Trigonal Ru2Rh2Co3 from first principles

The starting structure is that of Co (Fm-3m), with 2/7 of the Co replaced by Ru and 2/7 of the Co replaced by Rh in one ordered arrangement.

Method
The DFT code relaxed the cell in r2SCAN, with the DFT code's soft PAW datasets, plane waves to 500 eV, Gaussian smearing of 0.1 eV. A copy was also relaxed with PBEsol and the machine-learned potential PET-OMat-S.

Computing times, on virtual CPUs of a shared AMD EPYC server
Method | k-points | One run
r2SCAN | 16×16×16 | 2.5 min on 8 CPUs
PBEsol | 16×16×16 | 2.3 min on 4 CPUs
r2SCAN (second run) | 16×16×16 | 4.7 min on 4 CPUs
PET-OMat-S | n/a | under 1 s on 1 CPU
One run is the wall time to compute the 7-atom cell from scratch, at fixed geometry with those k-points, plus any analysis of its bands, orbitals and charges, which differs between methods.

r2SCAN tends to overstate a metal's moments. The density of states is a broadened average over interpolated bands, and can be 20% or more from the value at the Fermi level itself. Bulk Ru2Rh2Co3 was computed with parallel spins. At its relaxed geometry under PBEsol, the lower of two antiparallel starts ends within 15 meV per magnetic atom, so the true order is left open. That test may not hold for r2SCAN, which finds much larger moments.

Structure
Trigonal, R3m (No. 160, hexagonal axes), with a = 2.640 Å, c = 44.263 Å
Co 3a (0, 0, 0.4301), 3a (0, 0, 0.8585), 3a (0, 0, 0.5690)
Ru 3a (0, 0, 0.9985), 3a (0, 0, 0.2840)
Rh 3a (0, 0, 0.7159), 3a (0, 0, 0.1440)

Properties
Formation energy (eV/atom): r2SCAN gives 0.087, PBEsol gives 0.113, PET-OMat-S gives 0.109
Spin moment per atom (μB): r2SCAN gives 0.98, PBEsol gives 0.79
Volume per atom (Å³): r2SCAN gives 12.72, PBEsol gives 12.38, PET-OMat-S gives 12.85
Bulk modulus (GPa): PET-OMat-S gives 198
Density of states at E_F (states/eV per atom): r2SCAN gives 1.04, PBEsol gives 1.21

It has no band gap in r2SCAN, and the states at the Fermi level are mainly Co d, Ru d and Rh d.

Stability
At 0 K, PBEsol finds no imaginary vibration at the zone centre. In r2SCAN it is unstable against its elements.